Orthorhombic SrPbSc4O8 from first principles

This crystal was built from SrLa2O4 (Cmcm) by replacing 50% of the Sr by Pb in an ordered pattern, then replacing La by Sc.

Method
PBE: plane-wave DFT, gave the structure
HSE06: hybrid DFT, at the PBE geometry
MACE-MPA-0: machine-learned potential, relaxed for itself

Computing times, on virtual CPUs of a shared Intel Xeon (Granite Rapids) server
Method | k-points | One run
PBE | 8×8×3 | 37 s on 2 CPUs
r2SCAN | 8×8×3 | 98 s on 1 CPU
HSE06 | 5×5×2 | 5.7 min on 2 CPUs
MACE-MPA-0 | n/a | under 1 s on 1 CPU
One run is the wall time to compute the 14-atom cell from scratch, at fixed geometry with those k-points, plus any analysis of its bands, orbitals and charges, which differs between methods.

Spin-orbit coupling is left out of the properties listed below, though the crystal holds Pb.

Structure
data_SrPbSc4O8
_symmetry_space_group_name_H-M 'Amm2'
_symmetry_Int_Tables_number 38
_cell_length_a 10.773
_cell_length_b 3.216
_cell_length_c 10.553
_cell_angle_alpha 90
_cell_angle_beta 90
_cell_angle_gamma 90
loop_
_atom_site_label
_atom_site_fract_x
_atom_site_fract_y
_atom_site_fract_z
O1 0.2465 0 0.0009
O2 0.5 0 0.434
O3 0.1433 0 0.2629
O4 0 0 0.5643
O5 0.3466 0 0.7426
Pb1 0.5 0 0.1031
Sr1 0 0 0.8899
Sc1 0.3164 0 0.3626
Sc2 0.1772 0 0.6353

Sr has 6 O at 2.44 to 2.60 Å; Sc has 6 O at 2.05 to 2.30 Å.

Stability
At 0 K, MACE-MPA-0 finds no imaginary vibration in a supercell of 56 atoms.

Properties
Band gap (eV): PBE gives 2.42, HSE06 gives 3.79
Formation energy (eV/atom): PBE gives −3.022, MACE-MPA-0 gives −3.177
Volume per atom (Å³): PBE gives 13.06, MACE-MPA-0 gives 13.10
Bulk modulus (GPa): MACE-MPA-0 gives 129
Harmonic-mean electron mass (m_e): PBE gives 0.892
Harmonic-mean hole mass (m_e): PBE gives 1.73

In PBE the gap is indirect; the valence edge is mainly O p; the conduction edge is mainly Sc d.